Relaxed structures: NiV2Se4

The outermost plane of Se on both faces of a (010) film of NiV2Se4 was replaced by S or Te. The film has 35 atoms in its cell. They relaxed, at the in-plane lattice that an earlier step gave it.

A (010) film of NiV2Se4, about 8 Å thick, relaxed in PBEsol:
35
Lattice="11.3571 -0.0016 0 -0.2127 6.0643 0 0 0 19.6548" pbc="T T F"
Se 7.059 1.379 6.186
Se 4.085 4.684 6.186
Se 1.499 0.954 6.324
Se 9.646 5.109 6.324
Ni 5.572 3.031 6.894
V 2.741 2.905 6.963
V 8.403 3.158 6.963
V 8.51 0.405 7.945
V 2.635 5.658 7.945
Ni 0 0 8.119
Se 10.128 2.16 8.197
Se 1.016 3.903 8.197
Se 4.226 1.766 8.254
Se 6.918 4.297 8.254
Se 1.547 0.828 9.827
Se 6.98 1.052 9.827
V 8.493 2.88 9.827
Ni 5.572 3.031 9.827
V 2.651 3.182 9.827
Se 4.165 5.011 9.827
Se 9.598 5.235 9.827
Se 4.226 1.766 11.401
Se 6.918 4.297 11.401
Ni 0 0 11.536
Se 10.128 2.16 11.458
Se 1.016 3.903 11.458
V 8.51 0.405 11.71
V 2.635 5.658 11.71
V 2.741 2.905 12.692
V 8.403 3.158 12.692
Ni 5.572 3.031 12.761
Se 1.499 0.954 13.331
Se 9.646 5.109 13.331
Se 7.059 1.379 13.469
Se 4.085 4.684 13.469

A (010) film of NiV2Se4, about 8 Å thick, relaxed in r2SCAN:
35
Lattice="11.3571 -0.0016 0 -0.2127 6.0643 0 0 0 19.6548" pbc="T T F"
Se 7.069 1.396 6.052
Se 4.076 4.667 6.052
Se 1.498 0.945 6.25
Se 9.646 5.118 6.25
Ni 5.572 3.031 6.793
V 2.744 2.906 6.897
V 8.4 3.157 6.897
V 8.486 0.409 7.83
V 2.658 5.654 7.83
Ni 0 0 8.1
Se 4.238 1.779 8.196
Se 10.094 2.156 8.171
Se 1.05 3.907 8.171
Se 6.906 4.284 8.196
Se 1.565 0.799 9.827
Se 7.017 1.068 9.827
V 8.484 2.927 9.827
Ni 5.572 3.031 9.827
V 2.66 3.135 9.827
Se 4.128 4.995 9.827
Se 9.579 5.264 9.827
Se 4.238 1.779 11.459
Se 10.094 2.156 11.484
Se 1.05 3.907 11.484
Se 6.906 4.284 11.459
Ni 0 0 11.554
V 8.486 0.409 11.825
V 2.658 5.654 11.825
V 2.744 2.906 12.758
V 8.4 3.157 12.758
Ni 5.572 3.031 12.861
Se 1.498 0.945 13.405
Se 9.646 5.118 13.405
Se 7.069 1.396 13.603
Se 4.076 4.667 13.603

A (010) film of NiV2Se4, about 8 Å thick, with S for the outermost Se, spin-polarized, relaxed in PBEsol:
35
Lattice="11.3571 -0.0016 0 -0.2127 6.0643 0 0 0 20.283" pbc="T T F"
S 7.177 1.63 6.569
S 3.967 4.433 6.569
S 1.498 0.872 6.736
S 9.647 5.191 6.736
Ni 5.572 3.031 7.153
V 2.736 2.691 7.285
V 8.409 3.372 7.285
V 8.511 0.434 8.096
V 2.633 5.629 8.096
Ni 0 0 8.338
Se 4.323 1.65 8.543
Se 10.072 2.252 8.493
Se 1.072 3.811 8.493
Se 6.821 4.413 8.543
Se 1.549 0.713 10.142
Se 7.07 1.141 10.142
V 2.701 3.011 10.142
Ni 5.572 3.031 10.142
V 8.443 3.052 10.142
Se 4.075 4.922 10.142
Se 9.596 5.35 10.142
Se 4.323 1.65 11.74
Se 6.821 4.413 11.74
Se 10.072 2.252 11.79
Se 1.072 3.811 11.79
Ni 0 0 11.945
V 8.511 0.434 12.187
V 2.633 5.629 12.187
V 2.736 2.691 12.998
V 8.409 3.372 12.998
Ni 5.572 3.031 13.13
S 1.498 0.872 13.547
S 9.647 5.191 13.547
S 7.177 1.63 13.714
S 3.967 4.433 13.714

A (010) film of NiV2Se4, about 8 Å thick, with S for the outermost Se, spin-polarized, relaxed in r2SCAN (doubtful):
35
Lattice="11.3571 -0.0016 0 -0.2127 6.0643 0 0 0 20.283" pbc="T T F"
S 7.238 1.648 6.258
S 3.906 4.414 6.258
S 1.557 0.914 6.526
S 9.587 5.149 6.526
Ni 5.572 3.031 6.844
V 2.704 2.747 7.084
V 8.441 3.315 7.084
V 8.41 0.379 8.145
V 2.735 5.684 8.145
Ni 0 0 8.193
Se 4.337 1.764 8.407
Se 10.042 2.19 8.395
Se 1.102 3.873 8.395
Se 6.808 4.298 8.407
Se 1.517 0.778 10.142
Se 6.988 1.067 10.142
Ni 5.572 3.031 10.142
V 8.44 2.995 10.142
V 2.705 3.067 10.142
Se 4.156 4.996 10.142
Se 9.628 5.284 10.142
Se 4.337 1.764 11.876
Se 10.042 2.19 11.888
Se 1.102 3.873 11.888
Se 6.808 4.298 11.876
Ni 0 0 12.09
V 8.41 0.379 12.138
V 2.735 5.684 12.138
V 2.704 2.747 13.199
V 8.441 3.315 13.199
Ni 5.572 3.031 13.439
S 1.557 0.914 13.757
S 9.587 5.149 13.757
S 7.238 1.648 14.025
S 3.906 4.414 14.025

A (010) film of NiV2Se4, about 8 Å thick, with Te for the outermost Se, spin-polarized, relaxed in PBEsol:
35
Lattice="11.3571 -0.0016 0 -0.2127 6.0643 0 0 0 20.283" pbc="T T F"
Te 7.061 1.207 6.274
Te 4.083 4.856 6.274
Te 1.472 0.958 6.361
Te 9.672 5.105 6.361
Ni 5.572 3.031 7.117
V 2.747 2.962 7.25
V 8.397 3.101 7.25
Ni 0 0 8.377
V 8.535 0.266 8.489
Se 4.242 1.82 8.528
Se 10.114 2.133 8.479
Se 1.03 3.93 8.479
Se 6.902 4.243 8.528
V 2.609 5.797 8.489
Se 1.406 0.924 10.142
Se 6.926 1.024 10.142
V 8.481 2.855 10.142
Ni 5.572 3.031 10.142
V 2.664 3.208 10.142
Se 4.218 5.038 10.142
Se 9.739 5.139 10.142
V 8.535 0.266 11.794
Se 4.242 1.82 11.755
Se 10.114 2.133 11.804
Se 1.03 3.93 11.804
Se 6.902 4.243 11.755
V 2.609 5.797 11.794
Ni 0 0 11.906
V 2.747 2.962 13.033
V 8.397 3.101 13.033
Ni 5.572 3.031 13.166
Te 1.472 0.958 13.923
Te 9.672 5.105 13.923
Te 7.061 1.207 14.009
Te 4.083 4.856 14.009

A (010) film of NiV2Se4, about 8 Å thick, with Te for the outermost Se, spin-polarized, relaxed in r2SCAN (doubtful):
35
Lattice="11.3571 -0.0016 0 -0.2127 6.0643 0 0 0 20.283" pbc="T T F"
Te 7.1 1.283 5.903
Te 4.044 4.78 5.903
Te 1.443 1.024 6.089
Te 9.702 5.039 6.089
Ni 5.572 3.031 6.83
V 2.725 2.967 7.034
V 8.419 3.095 7.034
Ni 0 0 8.213
V 8.436 0.242 8.229
V 2.708 5.82 8.229
Se 4.265 1.89 8.383
Se 10.069 2.087 8.37
Se 1.076 3.976 8.37
Se 6.88 4.172 8.383
Se 1.498 0.884 10.142
Se 6.95 0.995 10.142
V 8.489 2.862 10.142
Ni 5.572 3.031 10.142
V 2.656 3.201 10.142
Se 4.195 5.067 10.142
Se 9.646 5.178 10.142
Se 4.265 1.89 11.9
Se 10.069 2.087 11.913
Se 1.076 3.976 11.913
Se 6.88 4.172 11.9
Ni 0 0 12.07
V 8.436 0.242 12.054
V 2.708 5.82 12.054
V 2.725 2.967 13.249
V 8.419 3.095 13.249
Ni 5.572 3.031 13.453
Te 1.443 1.024 14.194
Te 9.702 5.039 14.194
Te 7.1 1.283 14.38
Te 4.044 4.78 14.38
